Relaxed structures from a DFT study of As on Si's site in Si3N4 (P31c)

They can include metastable forms and reference structures, such as a clean host or a free molecule. Learned potentials proposed many of the starting structures, and made any amorphous part.

A periodic cell (AsN48Si35, charge -5), relaxed in r2SCAN:
84
Lattice="3.8763 -6.7139 5.6197 -7.7525 0 5.6197 -3.8763 -6.7139 -5.6197" pbc="T T T"
N -3.884 -6.713 -3.985
N -2.661 -8.839 -2.586
N -6.335 -6.735 -2.598
N -2.576 -4.633 -2.62
N -5.086 -9.311 -1.306
N -8.772 -6.425 -1.301
N -1.062 -6.417 -1.251
N -1.131 -2.658 -1.309
N -1.65 -11.069 -1.23
N -3.865 -6.755 -1.234
N -5.462 -4.565 -1.243
Si -3.576 -8.445 -1.147
Si -5.496 -6.237 -1.136
Si -2.566 -5.6 -1.143
Si -2.332 -2.874 -0.059
Si -6.244 -9.639 -0.026
Si -8.008 -7.318 -0.017
Si -0.125 -7.23 0.015
Si -1.388 -9.901 0.095
N -2.731 -8.852 0.245
N -6.389 -6.831 0.191
N -2.677 -4.533 0.174
N -4.876 -3.609 1.358
N -5.772 -9.157 1.525
N -8.85 -7.03 1.485
N -0.747 -6.986 1.506
N -1.681 -2.304 1.486
Si 0.338 -11.724 1.635
N -1.138 -10.831 1.555
Si -10.345 -7.855 1.634
As -3.302 -7.411 1.606
Si -3.699 -4.907 1.625
Si -1.633 -0.577 1.627
Si -5.571 -7.304 1.708
N -5.043 -5.7 2.417
N -7.684 -4.58 2.446
N -3.83 -11.166 2.514
N 0.044 -4.426 2.528
Si -5.999 -4.002 2.657
Si -4.075 -12.862 2.794
Si -5.24 -10.161 2.784
Si -8.008 -6.277 2.836
Si -0.147 -6.158 2.754
Si 1.609 -3.807 2.847
Si -9.006 -3.499 2.77
Si -1.351 -3.441 2.782
Si -2.219 -10.574 2.911
N -6.477 -11.369 3.015
N 1.531 -6.62 3.019
N -2.624 -4.558 2.99
N -6.525 -2.197 3.047
N -6.627 -7.176 3.16
N -2.217 -9.08 3.611
Si -5.449 -6.184 4.162
N -5.01 -9.364 4.319
N -0.952 -6.306 4.328
Si -6.416 -12.323 4.449
Si -2.54 -5.613 4.368
N -5.641 -4.415 4.374
Si -7.417 -1.753 4.424
Si -3.501 -8.434 4.459
N -3.803 -6.751 4.454
Si 2.302 -6.093 4.454
N 0.067 -8.827 5.128
Si -1.422 -9.781 5.333
N -7.753 -8.96 5.329
N -3.951 -2.284 5.254
Si -6.171 -9.576 5.599
Si -0.188 -7.203 5.575
Si -5.288 -3.33 5.61
N -6.18 -6.786 5.716
N -6.522 -11.294 5.822
N 1.455 -6.673 5.839
N -2.693 -4.62 5.781
N -2.736 -8.794 5.942
N -6.551 -2.149 5.858
N -5.531 -9.046 7.149
N -0.997 -7.004 7.135
Si -5.475 -7.278 7.203
Si -3.543 -5.031 7.232
N -5.01 -4.081 7.178
Si -2.53 -7.871 7.318
N -3.837 -6.716 7.306
N -3.841 -6.738 10.105

A periodic cell (AsN48Si35, charge -4, atomic moments summing to 0.6 μB), relaxed in r2SCAN:
84
Lattice="3.8763 -6.7139 5.6197 -7.7525 0 5.6197 -3.8763 -6.7139 -5.6197" pbc="T T T"
N -3.884 -6.712 -3.969
N -2.672 -8.829 -2.588
N -6.323 -6.702 -2.586
N -2.582 -4.627 -2.607
N -5.075 -9.306 -1.294
N -8.773 -6.445 -1.29
N -1.121 -2.666 -1.305
N -1.662 -11.071 -1.224
Si -3.587 -8.413 -1.156
N -3.892 -6.705 -1.18
N -1.063 -6.412 -1.242
N -5.54 -4.426 -1.235
Si -5.522 -6.15 -1.126
Si -2.559 -5.586 -1.132
Si -5.171 -3.145 -0.081
Si -2.306 -2.868 -0.056
Si -6.227 -9.648 -0.012
Si -7.987 -7.32 -0.005
Si -0.125 -7.234 0.018
Si -1.386 -9.902 0.087
N -2.711 -8.813 0.227
N -6.363 -6.813 0.206
N -2.697 -4.521 0.192
N -5.742 -9.155 1.537
N -8.838 -7.036 1.493
N -0.767 -6.998 1.514
N -4.8 -3.544 1.508
N -1.687 -2.3 1.499
Si 0.325 -11.722 1.649
N -1.152 -10.821 1.562
Si -10.34 -7.852 1.626
As -3.206 -7.409 1.58
Si -1.631 -0.571 1.64
Si -5.548 -7.316 1.738
Si -3.653 -4.895 1.683
N -5.031 -5.702 2.371
N -3.868 -11.223 2.496
N -7.677 -4.586 2.453
N 0.047 -4.429 2.527
Si -6.005 -4.005 2.703
Si -4.09 -12.899 2.797
Si -2.3 -10.525 2.847
Si -5.242 -10.187 2.794
Si -8.006 -6.282 2.842
Si -0.141 -6.159 2.754
Si -9.003 -3.503 2.773
Si -1.335 -3.434 2.798
Si 1.61 -3.802 2.85
N -6.492 -11.383 3.024
N 1.533 -6.629 3.015
N -2.596 -4.563 3.025
N -6.554 -2.212 3.008
N -2.591 -8.925 3.133
N -6.612 -7.165 3.173
Si -5.451 -6.191 4.176
N -5.032 -9.395 4.342
N -0.951 -6.335 4.322
Si -3.54 -8.466 4.421
N -3.808 -6.774 4.423
Si -2.532 -5.631 4.387
N -5.619 -4.425 4.383
Si -7.411 -1.751 4.412
Si -6.417 -12.334 4.458
Si 2.301 -6.098 4.454
N 0.064 -8.856 5.109
N -7.754 -8.961 5.335
N -3.93 -2.288 5.271
Si -6.185 -9.598 5.614
Si -0.184 -7.218 5.57
Si -5.272 -3.33 5.622
N -6.187 -6.78 5.729
N -6.535 -11.308 5.835
N -2.633 -8.813 5.821
N 1.457 -6.696 5.836
N -2.683 -4.633 5.793
N -6.538 -2.147 5.845
N -5.521 -9.055 7.148
N -0.989 -7.047 7.127
Si -5.472 -7.29 7.203
Si -3.543 -5.049 7.238
N -5.005 -4.088 7.186
Si -2.525 -7.9 7.268
N -3.826 -6.746 7.266
N -3.844 -6.745 10.098

A periodic cell (AsN96Si71, charge +1), relaxed in r2SCAN:
168
Lattice="0 13.4278 0 11.6288 6.7139 0 -3.8763 6.7139 -11.2395" pbc="T T T"
Si -2.26 10.53 -11.236
Si 7.535 19.646 -11.236
N -2.7 8.859 -11.036
N 1.249 11.315 -11.024
N -2.448 13.402 -11.027
N 5.3 13.409 -11.021
N 1.209 15.564 -11.023
N -2.628 18.02 -11.023
N 5.094 18.049 -11.023
N 1.421 20.119 -11.022
N 5.085 22.277 -11.024
N 2.718 9.334 -9.709
N -1.689 11.109 -9.704
N 2.849 13.12 -9.708
N -1.159 16.042 -9.711
N 6.606 16.034 -9.666
N 2.193 17.827 -9.712
N -1.032 19.84 -9.71
N 6.729 19.829 -9.705
N 6.064 24.539 -9.708
Si 1.316 12.304 -9.598
Si -1.626 12.849 -9.594
Si 6.122 12.84 -9.595
N -0.001 13.426 -9.596
N 7.755 13.419 -9.598
Si 0.314 15.127 -9.599
Si 8.102 15.099 -9.587
Si -2.554 19.008 -9.599
Si 5.191 19.043 -9.568
Si 2.242 19.561 -9.599
N 3.875 20.144 -9.599
Si 4.189 21.85 -9.598
N 0.002 8.95 -8.744
N 3.873 15.665 -8.747
N 7.755 22.374 -8.747
Si -0.219 7.262 -8.43
Si 1.575 9.604 -8.431
Si -1.341 9.986 -8.421
Si 3.654 13.972 -8.431
Si -2.301 16.314 -8.434
Si 5.421 16.317 -8.392
Si 2.517 16.702 -8.43
Si 7.537 20.693 -8.42
Si 6.404 23.411 -8.432
N -2.624 8.824 -8.21
N 1.204 11.29 -8.215
N -2.452 13.445 -8.212
N 5.304 13.458 -8.217
N 1.245 15.541 -8.214
N -2.665 18.001 -8.213
N 5.087 18.007 -8.209
N 1.423 20.161 -8.214
N 5.126 22.25 -8.215
N -1.025 7.017 -6.898
N 2.188 9.027 -6.9
N -1.158 10.807 -6.896
N 6.593 10.805 -6.901
N 2.851 13.734 -6.9
N -1.687 15.738 -6.903
N 6.067 15.738 -6.893
N 2.717 17.52 -6.898
N 6.724 20.442 -6.899
Si 2.246 7.294 -6.789
Si 0.316 11.726 -6.786
Si 8.067 11.72 -6.79
N 0.003 13.427 -6.784
N 7.755 13.423 -6.786
Si -1.626 14.005 -6.788
Si 6.125 14 -6.785
Si 1.319 14.548 -6.79
Si 9.074 14.543 -6.781
Si 4.184 18.442 -6.779
N 3.876 20.14 -6.787
Si 5.193 21.263 -6.787
N 3.876 11.189 -5.935
N 0.002 17.902 -5.938
N 7.754 17.902 -5.934
Si -0.216 6.161 -5.623
Si 2.525 10.153 -5.623
Si 5.446 10.536 -5.625
Si 3.655 12.875 -5.622
Si -1.348 16.869 -5.635
Si 6.404 16.871 -5.615
Si 1.572 17.248 -5.621
Si 9.325 17.249 -5.621
Si 7.533 19.588 -5.621
N 1.425 6.69 -5.404
N 5.086 8.847 -5.404
N 1.247 11.313 -5.403
N 8.998 11.309 -5.402
N 5.301 13.403 -5.403
N 1.209 15.561 -5.404
N 8.959 15.561 -5.403
N 5.121 18.025 -5.403
N 9.175 20.12 -5.405
N -1.162 2.615 -4.101
N -1.025 6.406 -4.09
N 2.716 9.329 -4.092
N 6.062 11.113 -4.091
N 2.85 13.121 -4.089
N 6.593 16.045 -4.089
N 2.188 17.824 -4.089
N 9.94 17.825 -4.09
N 6.724 19.832 -4.09
Si 2.246 6.131 -3.981
N 3.875 6.71 -3.977
Si 4.186 8.411 -3.983
Si 1.32 12.302 -3.979
Si 9.075 12.309 -3.987
Si 6.122 12.847 -3.979
N 0.002 13.425 -3.974
N 7.755 13.424 -3.973
Si 0.315 15.125 -3.985
Si 8.065 15.128 -3.979
Si 5.192 19.018 -3.979
Si 10.002 19.557 -3.989
N 7.739 8.948 -3.135
N 0 8.951 -3.122
N 3.877 15.664 -3.125
Si 9.301 9.605 -2.865
Si -0.218 7.266 -2.818
Si 7.525 7.258 -2.815
Si 1.575 9.602 -2.816
Si 6.385 9.983 -2.82
Si 3.657 13.977 -2.815
Si 5.449 16.318 -2.812
Si 2.528 16.697 -2.817
Si 10.279 16.701 -2.813
N 1.421 6.729 -2.593
N 5.117 8.824 -2.595
N 1.212 11.289 -2.593
N 8.972 11.288 -2.592
N 5.298 13.448 -2.594
N 1.237 15.546 -2.593
N 8.997 15.543 -2.595
N 5.087 18.005 -2.594
N 9.175 20.165 -2.603
N 2.727 4.089 -1.28
N 6.728 7.022 -1.279
N 2.189 9.025 -1.282
N 9.926 8.994 -1.321
N 6.59 10.802 -1.285
N 2.849 13.739 -1.278
N 10.596 13.739 -1.28
N 6.063 15.743 -1.279
N 10.468 17.523 -1.28
Si 4.2 5.016 -1.171
N 3.88 6.713 -1.167
Si 10.001 7.236 -1.177
Si 2.254 7.294 -1.179
Si 5.194 7.837 -1.169
Si 0.321 11.712 -1.169
Si 8.037 11.738 -1.203
N 0.005 13.418 -1.167
N 7.747 13.43 -1.166
Si 6.113 14.012 -1.168
Si 1.318 14.543 -1.182
Si 9.062 14.557 -1.172
N 0.037 4.511 -0.337
N 3.876 11.189 -0.313
N 7.754 17.904 -0.313
Si 7.527 6.161 0
Si 2.528 10.149 -0.003
As 10.287 10.146 -0.01
Si 5.445 10.536 0
Si 3.654 12.876 -0.002
Si 6.402 16.868 -0.002
Si 9.326 17.25 -0.001

A periodic cell (AsN96Si71, charge -1), relaxed in r2SCAN:
168
Lattice="0 13.4278 0 11.6288 6.7139 0 -3.8763 6.7139 -11.2395" pbc="T T T"
Si 2.522 23.585 -11.227
N -2.688 8.85 -11.021
N 1.256 11.328 -11.015
N 5.316 13.382 -11.045
N -2.457 13.514 -10.987
N 1.212 15.564 -11.023
As 5.129 16.136 -11.008
N -2.625 18.022 -11.021
N 5.025 18.037 -11.018
N 1.43 20.112 -11.016
N 5.075 22.282 -11.017
N 2.711 9.327 -9.702
N -1.702 11.124 -9.737
N 2.855 13.142 -9.701
N -1.151 16.062 -9.704
N 2.182 17.815 -9.692
N -1.028 19.832 -9.707
N 6.728 19.819 -9.724
N 6.064 24.539 -9.706
Si 1.316 12.316 -9.594
Si 6.126 12.844 -9.593
Si -1.643 12.853 -9.622
N 0 13.433 -9.59
N 7.746 13.434 -9.608
Si 0.312 15.131 -9.597
Si 7.999 15.163 -9.642
N 6.453 15.955 -9.627
Si -2.566 19.028 -9.604
Si 5.218 18.99 -9.603
Si 2.259 19.556 -9.592
N 3.889 20.132 -9.579
Si 4.187 21.833 -9.593
N -0.019 8.955 -8.753
N 7.75 22.377 -8.746
N 3.862 15.674 -8.594
Si -1.384 9.996 -8.474
Si 7.529 20.678 -8.459
Si -0.225 7.268 -8.436
Si 1.555 9.603 -8.436
Si 3.647 13.968 -8.394
Si -2.308 16.318 -8.436
Si 2.499 16.712 -8.386
Si 6.401 23.41 -8.431
Si 5.445 16.318 -8.291
N -2.678 8.846 -8.237
N 1.209 11.294 -8.214
N -2.456 13.447 -8.218
N 5.289 13.434 -8.198
N 1.231 15.541 -8.199
N -2.676 18.007 -8.22
N 5.092 18.01 -8.174
N 1.42 20.167 -8.215
N 5.117 22.26 -8.21
N -1.041 7.031 -6.907
N 2.171 9.028 -6.901
N -1.173 10.8 -6.92
N 6.591 10.804 -6.898
N 2.825 13.707 -6.879
N -1.695 15.743 -6.9
N 2.695 17.556 -6.873
N 6.723 20.445 -6.911
Si 2.236 7.295 -6.785
Si 0.3 11.718 -6.796
Si 8.066 11.722 -6.792
N -0.011 13.422 -6.784
N 7.746 13.42 -6.79
Si -1.64 14.006 -6.802
Si 6.119 13.986 -6.77
Si 1.302 14.545 -6.779
Si 9.048 14.56 -6.815
N 6.07 15.724 -6.808
Si 4.181 18.456 -6.768
N 3.869 20.154 -6.773
Si 5.196 21.264 -6.791
N 3.872 11.18 -5.93
N -0.011 17.912 -5.93
N 7.746 17.903 -5.922
Si -0.233 6.174 -5.622
Si 2.517 10.15 -5.626
Si 5.448 10.534 -5.619
Si 3.645 12.862 -5.607
Si -1.355 16.867 -5.622
Si 6.404 16.874 -5.568
Si 9.322 17.24 -5.638
Si 1.557 17.261 -5.601
Si 7.522 19.593 -5.63
N 1.414 6.694 -5.399
N 5.089 8.847 -5.403
N 1.239 11.311 -5.408
N 8.995 11.313 -5.406
N 5.289 13.388 -5.392
N 1.201 15.567 -5.401
N 8.946 15.558 -5.415
N 5.112 18.025 -5.385
N 9.167 20.118 -5.417
N -1.159 2.619 -4.091
N -1.032 6.413 -4.088
N 2.719 9.329 -4.097
N 6.062 11.109 -4.087
N 2.842 13.113 -4.078
N 2.174 17.831 -4.073
N 9.96 17.806 -4.115
N 6.711 19.845 -4.099
Si 2.237 6.139 -3.966
N 3.87 6.714 -3.972
Si 4.191 8.413 -3.98
Si 1.308 12.3 -3.98
Si 9.067 12.306 -3.98
Si 6.117 12.844 -3.966
N -0.01 13.422 -3.984
N 7.746 13.427 -3.979
Si 0.312 15.126 -3.974
Si 8.066 15.128 -3.977
N 6.599 16.055 -4.049
Si 5.186 19.023 -3.967
Si 9.995 19.536 -4.013
N 0.005 8.948 -3.131
N 7.761 8.944 -3.127
N 3.876 15.666 -3.133
Si -0.226 7.261 -2.797
Si 7.533 7.253 -2.821
Si 1.578 9.593 -2.817
Si 9.342 9.608 -2.803
Si 6.411 9.979 -2.815
Si 3.646 13.984 -2.805
Si 5.438 16.326 -2.794
Si 2.522 16.701 -2.794
Si 10.285 16.695 -2.821
N 1.429 6.761 -2.59
N 5.127 8.822 -2.596
N 1.21 11.279 -2.602
N 8.94 11.291 -2.604
N 5.293 13.453 -2.585
N 1.259 15.518 -2.602
N 8.996 15.553 -2.599
N 5.089 18.014 -2.582
N 9.149 20.069 -2.626
N 2.747 4.052 -1.265
N 6.729 7.016 -1.282
N 9.946 8.921 -1.335
N 2.206 9.041 -1.287
N 6.592 10.817 -1.29
N 2.849 13.742 -1.269
N 10.599 13.771 -1.274
N 6.044 15.749 -1.261
N 10.472 17.512 -1.281
Si 4.176 5.002 -1.157
N 3.876 6.711 -1.161
Si 10.016 7.201 -1.243
Si 5.192 7.83 -1.169
Si 0.328 11.702 -1.173
Si 8.061 11.769 -1.186
N 0.018 13.392 -1.187
N 7.749 13.461 -1.178
Si 6.116 14.017 -1.162
Si 1.304 14.56 -1.153
Si 9.08 14.566 -1.169
Si 2.243 7.304 -1.149
N 0.057 4.559 -0.494
N 3.884 11.194 -0.313
N 7.752 17.903 -0.303
Si 1.462 3.857 -0.05
Si 7.528 6.161 0
Si 2.535 10.157 -0.003
Si 5.454 10.539 0
Si 11.431 12.817 -0.042
Si 3.658 12.881 0.001
Si 9.325 17.248 0.001

A periodic cell (AsN96Si71, charge -3), relaxed in r2SCAN:
168
Lattice="0 13.4278 0 11.6288 6.7139 0 -3.8763 6.7139 -11.2395" pbc="T T T"
Si -1.359 16.861 -11.227
Si -0.223 19.608 -11.235
Si 2.522 23.578 -11.23
Si 5.448 23.965 -11.237
N 5.327 13.34 -11.053
N -2.642 8.837 -10.997
N 1.256 11.324 -11.007
N -2.457 13.52 -10.97
N 1.197 15.582 -11.031
N -2.644 17.996 -11.008
N 5.024 18.122 -10.971
N 1.425 20.119 -11.018
N 5.07 22.279 -11.023
N 2.724 9.345 -9.694
N -1.695 11.126 -9.722
N 2.86 13.139 -9.704
N -1.152 16.055 -9.69
N 2.166 17.821 -9.698
N -1.025 19.831 -9.702
N 6.74 19.838 -9.702
N 6.062 24.539 -9.704
Si 1.324 12.319 -9.591
Si -1.639 12.854 -9.61
Si 6.137 12.864 -9.595
N 0.007 13.436 -9.583
N 7.767 13.413 -9.604
Si 0.319 15.136 -9.594
Si 8.01 15.166 -9.602
Si -2.563 19.021 -9.604
Si 5.225 19.005 -9.566
Si 2.262 19.561 -9.597
Si 4.192 21.838 -9.594
N 6.592 15.951 -9.502
N 3.881 20.153 -9.548
N 0.013 8.962 -8.748
N 7.757 22.382 -8.729
N 3.864 15.675 -8.594
Si -1.36 9.992 -8.465
Si -0.228 7.277 -8.434
Si 1.574 9.612 -8.429
Si 3.659 13.985 -8.402
Si -2.302 16.319 -8.42
Si 5.487 16.314 -8.372
Si 2.519 16.71 -8.398
Si 7.54 20.685 -8.445
Si 6.404 23.415 -8.434
N -2.585 8.804 -8.223
N 1.22 11.302 -8.204
N 5.285 13.416 -8.193
N -2.446 13.454 -8.202
N 1.233 15.548 -8.196
N -2.665 18.006 -8.217
N 5.08 18.013 -8.161
N 1.42 20.167 -8.213
N 5.122 22.265 -8.207
N -1.021 7.023 -6.895
N 2.179 9.029 -6.894
N -1.163 10.806 -6.909
N 6.592 10.811 -6.904
N 2.822 13.708 -6.884
N -1.695 15.748 -6.882
N 2.687 17.555 -6.871
N 6.729 20.454 -6.897
Si 2.244 7.291 -6.788
Si 0.304 11.727 -6.79
Si 8.063 11.74 -6.804
N -0.008 13.429 -6.775
N 7.746 13.437 -6.797
Si -1.637 14.012 -6.783
Si 6.112 14.017 -6.781
Si 1.307 14.552 -6.774
Si 9.069 14.558 -6.805
N 6.002 15.736 -6.784
Si 4.181 18.445 -6.765
N 3.875 20.151 -6.761
Si 5.196 21.264 -6.791
N 3.866 11.183 -5.938
N -0.012 17.908 -5.917
N 7.738 17.901 -5.913
Si -0.22 6.172 -5.617
Si 2.516 10.155 -5.62
Si 5.445 10.541 -5.631
Si 3.646 12.869 -5.614
Si -1.367 16.873 -5.591
Si 6.38 16.871 -5.575
Si 9.319 17.243 -5.635
Si 1.555 17.255 -5.597
Si 7.521 19.592 -5.618
N 1.427 6.691 -5.399
N 5.081 8.851 -5.407
N 1.237 11.314 -5.4
N 8.999 11.343 -5.43
N 5.287 13.387 -5.403
N 1.19 15.565 -5.39
N 8.951 15.562 -5.407
N 5.107 18.039 -5.369
N 9.168 20.111 -5.405
N -1.189 2.631 -4.07
N -1.026 6.442 -4.1
N 2.716 9.329 -4.095
N 6.051 11.116 -4.11
N 2.842 13.118 -4.081
N 2.173 17.829 -4.067
N 9.957 17.805 -4.108
N 6.713 19.849 -4.089
Si 2.239 6.135 -3.961
N 3.869 6.713 -3.965
Si 4.188 8.411 -3.982
Si 1.306 12.308 -3.971
Si 9.066 12.341 -4.01
Si 6.114 12.849 -3.977
N -0.016 13.425 -3.975
N 7.735 13.448 -4.008
Si 0.277 15.143 -3.955
Si 8.059 15.14 -3.974
N 6.6 16.075 -4.042
Si 5.19 19.026 -3.953
Si 9.987 19.538 -3.987
N 0.005 8.948 -3.132
N 7.731 8.961 -3.128
N 3.873 15.676 -3.138
Si -0.228 7.261 -2.788
Si 7.541 7.272 -2.813
Si 1.575 9.589 -2.813
Si 6.376 10.006 -2.811
Si 3.644 13.993 -2.805
Si 5.439 16.321 -2.783
Si 2.515 16.699 -2.784
Si 10.279 16.686 -2.816
Si 9.306 9.648 -2.706
N 8.952 11.346 -2.66
N 1.431 6.764 -2.588
N 5.108 8.82 -2.598
N 1.217 11.275 -2.599
N 5.289 13.473 -2.607
N 1.257 15.515 -2.598
N 8.996 15.542 -2.594
N 5.093 18.014 -2.57
N 9.144 20.062 -2.601
N 10.051 8.893 -1.357
N 6.41 10.967 -1.368
N 2.751 4.048 -1.257
N 6.721 7.015 -1.279
N 2.202 9.036 -1.282
N 2.849 13.742 -1.273
N 10.607 13.778 -1.264
N 6.043 15.735 -1.255
N 10.475 17.501 -1.281
N 3.874 6.71 -1.154
Si 10.04 7.217 -1.211
Si 5.188 7.836 -1.168
Si 8.072 11.631 -1.188
Si 0.329 11.691 -1.166
N 0.037 13.371 -1.181
N 7.75 13.418 -1.196
Si 6.139 13.985 -1.175
Si 9.06 14.528 -1.166
Si 4.173 4.999 -1.148
Si 2.237 7.297 -1.138
Si 1.299 14.564 -1.138
N 0.086 4.573 -0.51
N 3.839 11.202 -0.285
N 7.746 17.897 -0.309
As 8.663 9.55 -0.174
Si 1.459 3.839 -0.034
Si 7.542 6.162 -0.002
Si 5.42 10.573 -0.02
Si 11.422 12.81 -0.029

A periodic cell (AsN96Si71, charge -2, atomic moments summing to 0.6 μB), relaxed in r2SCAN:
168
Lattice="0 13.4278 0 11.6288 6.7139 0 -3.8763 6.7139 -11.2395" pbc="T T T"
As 4.879 16.181 -11.216
Si 2.52 23.584 -11.231
Si 5.45 23.967 -11.237
N 5.318 13.367 -11.053
N -2.66 8.842 -11.009
N 1.255 11.327 -11.015
N -2.455 13.517 -10.982
N 1.206 15.573 -11.031
N -2.633 18.011 -11.018
N 4.992 18.07 -11.014
N 1.426 20.114 -11.019
N 5.077 22.284 -11.021
N 2.72 9.335 -9.702
N -1.699 11.122 -9.731
N 2.858 13.14 -9.706
N -1.152 16.058 -9.702
N 2.175 17.816 -9.701
N -1.024 19.831 -9.705
N 6.73 19.82 -9.724
N 6.064 24.544 -9.707
Si 1.32 12.318 -9.595
Si -1.642 12.851 -9.618
Si 6.134 12.861 -9.597
N 0.003 13.433 -9.591
N 7.761 13.422 -9.608
Si 0.315 15.133 -9.6
Si 8.005 15.168 -9.617
Si -2.564 19.024 -9.605
Si 5.218 18.987 -9.597
Si 2.261 19.558 -9.596
N 3.887 20.14 -9.575
Si 4.192 21.834 -9.597
N 6.553 15.956 -9.539
N 0.002 8.957 -8.753
N 7.752 22.376 -8.745
N 3.865 15.674 -8.603
Si -1.368 9.99 -8.471
Si 7.53 20.677 -8.461
Si -0.227 7.272 -8.432
Si 1.568 9.606 -8.435
Si 3.656 13.977 -8.402
Si -2.307 16.316 -8.432
Si 2.512 16.709 -8.396
Si 6.403 23.413 -8.438
Si 5.48 16.31 -8.343
N -2.617 8.816 -8.228
N 1.215 11.297 -8.213
N -2.455 13.447 -8.215
N 5.289 13.423 -8.196
N 1.233 15.543 -8.203
N -2.67 18.004 -8.219
N 5.081 18.007 -8.179
N 1.42 20.165 -8.217
N 5.121 22.261 -8.212
N -1.03 7.022 -6.897
N 2.177 9.026 -6.9
N -1.164 10.803 -6.917
N 6.592 10.806 -6.904
N 2.825 13.707 -6.887
N -1.695 15.74 -6.897
N 2.693 17.554 -6.876
N 6.725 20.445 -6.912
Si 2.238 7.29 -6.789
Si 0.305 11.722 -6.795
Si 8.065 11.728 -6.799
N -0.009 13.424 -6.784
N 7.747 13.426 -6.793
Si -1.639 14.004 -6.798
Si 6.116 14.004 -6.778
Si 1.306 14.547 -6.782
Si 9.062 14.556 -6.81
N 6.03 15.73 -6.792
Si 4.182 18.449 -6.776
N 3.871 20.151 -6.773
Si 5.196 21.262 -6.794
N 3.868 11.182 -5.937
N -0.009 17.906 -5.927
N 7.745 17.898 -5.923
Si -0.226 6.167 -5.619
Si 2.517 10.151 -5.627
Si 5.445 10.537 -5.63
Si 3.647 12.867 -5.615
Si -1.358 16.868 -5.619
Si 6.392 16.872 -5.573
Si 9.323 17.238 -5.641
Si 1.559 17.256 -5.603
Si 7.519 19.588 -5.629
N 1.419 6.692 -5.399
N 5.086 8.848 -5.409
N 1.24 11.312 -5.406
N 8.996 11.32 -5.415
N 5.29 13.388 -5.399
N 1.201 15.563 -5.4
N 8.952 15.556 -5.41
N 5.109 18.032 -5.385
N 9.165 20.112 -5.416
N -1.169 2.621 -4.092
N -1.03 6.413 -4.089
N 2.717 9.33 -4.099
N 6.056 11.114 -4.103
N 2.841 13.115 -4.084
N 2.174 17.83 -4.073
N 9.96 17.806 -4.117
N 6.713 19.847 -4.098
Si 2.239 6.137 -3.966
N 3.87 6.714 -3.972
Si 4.189 8.412 -3.985
Si 1.307 12.303 -3.978
Si 9.064 12.31 -3.987
Si 6.113 12.848 -3.974
N -0.012 13.424 -3.983
N 7.743 13.432 -3.987
Si 0.303 15.131 -3.971
Si 8.065 15.131 -3.977
N 6.601 16.061 -4.047
Si 5.188 19.025 -3.969
Si 9.992 19.537 -4.005
N 0.005 8.947 -3.134
N 7.743 8.952 -3.129
N 3.874 15.669 -3.139
Si -0.226 7.259 -2.795
Si 7.535 7.259 -2.819
Si 1.577 9.591 -2.817
Si 9.329 9.61 -2.786
Si 6.392 9.994 -2.818
Si 3.643 13.987 -2.809
Si 5.437 16.327 -2.794
Si 2.52 16.701 -2.791
Si 10.284 16.694 -2.823
N 1.431 6.762 -2.59
N 5.117 8.823 -2.6
N 1.211 11.277 -2.602
N 8.928 11.298 -2.62
N 5.291 13.465 -2.597
N 1.258 15.518 -2.602
N 8.998 15.552 -2.599
N 5.089 18.017 -2.583
N 9.148 20.067 -2.619
N 9.972 8.916 -1.353
N 2.748 4.051 -1.264
N 6.723 7.011 -1.284
N 2.203 9.038 -1.287
N 6.496 10.909 -1.339
N 2.848 13.743 -1.274
N 10.601 13.773 -1.273
N 6.037 15.748 -1.262
N 10.472 17.509 -1.284
Si 4.174 5 -1.157
N 3.877 6.711 -1.161
Si 10.025 7.218 -1.23
Si 5.191 7.834 -1.173
Si 0.327 11.7 -1.171
Si 8.042 11.745 -1.193
N 0.022 13.387 -1.187
N 7.744 13.461 -1.191
Si 6.117 14.013 -1.168
Si 9.075 14.558 -1.169
Si 2.243 7.301 -1.146
Si 1.301 14.563 -1.145
N 0.073 4.567 -0.513
N 3.861 11.2 -0.305
N 7.75 17.898 -0.31
Si 1.458 3.845 -0.043
Si 7.535 6.158 -0.004
Si 2.525 10.153 0.001
Si 5.434 10.556 -0.015
Si 11.431 12.812 -0.042
Si 3.652 12.888 0.001
